Relaxed structures: Fe3Zn

The crystal structure of Fe3Zn was changed from Fm-3m to Immm or I4/mmm. The composition was held, and the atoms and the lattice relaxed within each structure's symmetry.

Fe3Zn (Fm-3m), spin-polarized, relaxed in PBEsol (GPAW):
{"group": "Fm-3m", "cell": {"a": 5.707}, "sites": [["Fe", "4a", 0, 0, 0], ["Fe", "8c", 0.25, 0.25, 0.25], ["Zn", "4b", 0, 0, 0.5]]}

Fe3Zn (Fm-3m), spin-polarized, relaxed in optPBE-vdW (VASP):
{"group": "Fm-3m", "cell": {"a": 5.801}, "sites": [["Fe", "4a", 0, 0, 0], ["Fe", "8c", 0.25, 0.25, 0.25], ["Zn", "4b", 0, 0, 0.5]]}

Fe3Zn (Fm-3m), spin-polarized, relaxed in r2SCAN (VASP):
{"group": "Fm-3m", "cell": {"a": 5.79}, "sites": [["Fe", "4a", 0, 0, 0], ["Fe", "8c", 0.25, 0.25, 0.25], ["Zn", "4b", 0, 0, 0.5]]}

Fe3Zn (Fm-3m), spin-polarized, relaxed in vdW-DF-cx (SIESTA):
{"group": "Fm-3m", "cell": {"a": 5.71}, "sites": [["Fe", "4a", 0, 0, 0], ["Fe", "8c", 0.25, 0.25, 0.25], ["Zn", "4b", 0, 0, 0.5]]}

Fe3Zn (Immm), spin-polarized, relaxed in optPBE-vdW (VASP):
{"group": "Immm", "cell": {"a": 2.977, "b": 4.064, "c": 8.048}, "sites": [["Fe", "2a", 0, 0, 0], ["Fe", "4j", 0, 0.5, 0.2594], ["Zn", "2c", 0, 0, 0.5]]}

Fe3Zn (Immm), spin-polarized, relaxed in r2SCAN (VASP):
{"group": "Immm", "cell": {"a": 3.04, "b": 4.032, "c": 7.941}, "sites": [["Fe", "2a", 0, 0, 0], ["Fe", "4j", 0, 0.5, 0.2566], ["Zn", "2c", 0, 0, 0.5]]}

Fe3Zn (Immm), spin-polarized, relaxed in vdW-DF-cx (SIESTA):
{"group": "Immm", "cell": {"a": 2.877, "b": 4.024, "c": 7.976}, "sites": [["Fe", "2a", 0, 0, 0], ["Fe", "4j", 0, 0.5, 0.2592], ["Zn", "2c", 0, 0, 0.5]]}

Fe3Zn (I4/mmm), spin-polarized, relaxed in optPBE-vdW (VASP):
{"group": "I4/mmm", "cell": {"a": 3.8, "c": 6.752}, "sites": [["Fe", "2a", 0, 0, 0], ["Fe", "4d", 0, 0.5, 0.25], ["Zn", "2b", 0, 0, 0.5]]}

Fe3Zn (I4/mmm), spin-polarized, relaxed in r2SCAN (VASP) (doubtful: it relaxed to a cell whose proportions differ from the given one's by over 8%):
{"group": "I4/mmm", "cell": {"a": 3.667, "c": 7.248}, "sites": [["Fe", "2a", 0, 0, 0], ["Fe", "4d", 0, 0.5, 0.25], ["Zn", "2b", 0, 0, 0.5]]}

Fe3Zn (I4/mmm), spin-polarized, relaxed in vdW-DF-cx (SIESTA):
{"group": "I4/mmm", "cell": {"a": 3.836, "c": 6.288}, "sites": [["Fe", "2a", 0, 0, 0], ["Fe", "4d", 0, 0.5, 0.25], ["Zn", "2b", 0, 0, 0.5]]}
